Relaxed structures: ZnInAsSe

In ZnInAsSe, every In atom was replaced by Al or Tl. Each began in the structure of ZnInAsSe, and the atoms and the lattice relaxed within its symmetry.

ZnInAsSe (R3m), relaxed in r2SCAN (our DFT code):
{"group": "R3m", "cell": {"a": 4.192, "c": 20.371}, "sites": [["As", "3a", 0, 0, 0.1194], ["In", "3a", 0, 0, 0.4969], ["Se", "3a", 0, 0, 0.6278], ["Zn", "3a", 0, 0, 0.0001]]}

ZnInAsSe (R3m), relaxed in r2SCAN-L (VASP):
{"group": "R3m", "cell": {"a": 4.204, "c": 20.423}, "sites": [["As", "3a", 0, 0, 0.1193], ["In", "3a", 0, 0, 0.497], ["Se", "3a", 0, 0, 0.6278], ["Zn", "3a", 0, 0, 0.0001]]}

ZnAlAsSe (R3m), relaxed in r2SCAN-L (VASP):
{"group": "R3m", "cell": {"a": 4.01, "c": 19.647}, "sites": [["Al", "3a", 0, 0, 0.5029], ["As", "3a", 0, 0, 0.8753], ["Se", "3a", 0, 0, 0.3788], ["Zn", "3a", 0, 0, 0.9989]]}

ZnTlAsSe (R3m), relaxed in PBEsol (our DFT code):
{"group": "R3m", "cell": {"a": 4.228, "c": 20.515}, "sites": [["As", "3a", 0, 0, 0.1176], ["Se", "3a", 0, 0, 0.6306], ["Tl", "3a", 0, 0, 0.497], ["Zn", "3a", 0, 0, 0.999]]}

ZnTlAsSe (R3m), relaxed in r2SCAN-L (VASP):
{"group": "R3m", "cell": {"a": 4.269, "c": 20.754}, "sites": [["As", "3a", 0, 0, 0.8825], ["Se", "3a", 0, 0, 0.3694], ["Tl", "3a", 0, 0, 0.5033], ["Zn", "3a", 0, 0, 0.0005]]}

ZnTlAsSe (R3m), relaxed in HSE06 (our DFT code):
{"group": "R3m", "cell": {"a": 4.259, "c": 20.65}, "sites": [["As", "3a", 0, 0, 0.8812], ["Se", "3a", 0, 0, 0.3704], ["Tl", "3a", 0, 0, 0.5036], ["Zn", "3a", 0, 0, 0.0006]]}

ZnTlAsSe (R3m), held on the lattice of ZnInAsSe, relaxed in r2SCAN (our DFT code):
{"group": "R3m", "cell": {"a": 4.192, "c": 20.37}, "sites": [["As", "3a", 0, 0, 0.1177], ["Se", "3a", 0, 0, 0.6306], ["Tl", "3a", 0, 0, 0.4969], ["Zn", "3a", 0, 0, 0.999]]}

ZnTlAsSe (R3m), held on the lattice of ZnInAsSe, relaxed in PBEsol (our DFT code):
{"group": "R3m", "cell": {"a": 4.171, "c": 20.276}, "sites": [["As", "3a", 0, 0, 0.8827], ["Se", "3a", 0, 0, 0.3691], ["Tl", "3a", 0, 0, 0.5026], ["Zn", "3a", 0, 0, 0.0014]]}

ZnTlAsSe (R3m), held on the lattice of ZnInAsSe, relaxed in r2SCAN-L (VASP):
{"group": "R3m", "cell": {"a": 4.204, "c": 20.422}, "sites": [["As", "3a", 0, 0, 0.8828], ["Se", "3a", 0, 0, 0.3691], ["Tl", "3a", 0, 0, 0.5029], ["Zn", "3a", 0, 0, 0.001]]}

ZnTlAsSe (R3m), held on the lattice of ZnInAsSe, relaxed in HSE06 (our DFT code):
{"group": "R3m", "cell": {"a": 4.205, "c": 20.431}, "sites": [["As", "3a", 0, 0, 0.8815], ["Se", "3a", 0, 0, 0.3702], ["Tl", "3a", 0, 0, 0.5032], ["Zn", "3a", 0, 0, 0.0009]]}
